Relaxed structures: Ba4PtP

In Ba4PtP, a fraction x of the Pt atoms was replaced by Pd. Every composition used one cell of 12 atoms with 2 of these sites, and the atoms and the lattice relaxed.

Ba4PtP (P2/m), relaxed in r2SCAN+SOC:
{"group": "P2/m", "cell": {"a": 7.886, "b": 4.623, "c": 8.034, "beta": 90.01}, "sites": [["Ba", "2m", 0.2119, 0, 0.3273], ["Ba", "2n", 0.2153, 0.5, 0.8296], ["P", "1f", 0, 0.5, 0.5], ["Pt", "1a", 0, 0, 0]]}

Ba8PdPtP2 (C2/m), relaxed in PBEsol:
{"group": "C2/m", "cell": {"a": 15.322, "b": 9.052, "c": 10.976, "beta": 133.73}, "sites": [["Ba", "4i", 0.0548, 0.5, 0.3262], ["Ba", "4i", 0.0565, 0, 0.3305], ["Ba", "8j", 0.1953, 0.2522, 0.1708], ["P", "4f", 0.25, 0.25, 0.5], ["Pd", "2a", 0, 0, 0], ["Pt", "2b", 0, 0.5, 0]]}

Ba8PdPtP2 (C2/m), relaxed in r2SCAN+SOC:
{"group": "C2/m", "cell": {"a": 15.8, "b": 9.255, "c": 11.279, "beta": 134.45}, "sites": [["Ba", "4i", 0.057, 0.5, 0.3264], ["Ba", "4i", 0.0589, 0, 0.3321], ["Ba", "8j", 0.1947, 0.2527, 0.1724], ["P", "4f", 0.25, 0.25, 0.5], ["Pd", "2a", 0, 0, 0], ["Pt", "2b", 0, 0.5, 0]]}

Ba4PdP (P2/m), relaxed in PBEsol:
{"group": "P2/m", "cell": {"a": 7.651, "b": 4.529, "c": 7.952, "beta": 90.29}, "sites": [["Ba", "2m", 0.2188, 0, 0.673], ["Ba", "2n", 0.2214, 0.5, 0.1759], ["P", "1f", 0, 0.5, 0.5], ["Pd", "1a", 0, 0, 0]]}

Ba4PdP (P2/m), relaxed in r2SCAN+SOC:
{"group": "P2/m", "cell": {"a": 7.91, "b": 4.631, "c": 8.072, "beta": 90.34}, "sites": [["Ba", "2m", 0.215, 0, 0.3324], ["Ba", "2n", 0.2192, 0.5, 0.8264], ["P", "1f", 0, 0.5, 0.5], ["Pd", "1a", 0, 0, 0]]}
